Crystal record: Sn4CSi3 (Amm2)

This crystal was built from Sn4GeSi3 (Amm2; itself made from Sn by substitution) by replacing Ge by C.

How was it computed?
The geometry is from r2SCAN (VASP, 520 eV cutoff) under symmetry constraints. Values from the machine-learned potential MACE-MPA-0 follow a separate relaxation.

Computing times, on virtual CPUs of a shared Intel Xeon server
Method | k-points | One run
r2SCAN (VASP) | 10×6×6 | not given
r2SCAN (GPAW) | 10×6×6 | 4.8 min on 8 CPUs
TPSS (VASP) | 10×6×6 | not given
v2-sregTM (VASP) | 10×6×6 | not given
HSE06 (VASP) | 10×6×6 | not given
MACE-MPA-0 | n/a | under 1 s on 1 CPU
One run is the wall time to compute the 8-atom cell from scratch, at fixed geometry with those k-points, plus any analysis of its bands, orbitals and charges, which differs between methods. HSE06 (VASP) takes its exact exchange from every second k-point along each axis.

The formation energy's elemental references include diamond-cubic C. The density of states is a broadened average over interpolated bands, and can be 20% or more from the value at the Fermi level itself.

Where are the atoms?
The crystal is orthorhombic (Amm2). Its primitive cell in extended XYZ format, in Å:
8
Lattice="4.0701 0 0 0 4.1143 5.8007 0 -4.1143 5.8007" pbc="T T T"
Si 2.035 -2.166 5.736
Si 2.035 2.166 5.736
Si 2.035 0 10.3
C 0 0 2.875
Sn 2.035 0 4.118
Sn 0 -2.324 7.318
Sn 0 2.324 7.318
Sn 0 0 8.805

What is known of its stability?
At 0 K, MACE-MPA-0 finds no imaginary vibration in a supercell of 16 atoms. In r2SCAN it is unstable against its elements.

What does the calculation predict?
Property | r2SCAN | MACE-MPA-0
Formation energy (eV/atom) | 0.395 | 0.359
Volume per atom (Å³) | 24.28 | 24.60
Bulk modulus (GPa) | n/a | 65
Density of states at E_F (states/eV per atom) | 0.08 | n/a

It has no band gap in r2SCAN, and the states at the Fermi level are mainly Sn p and Si p. It has none in HSE06 either.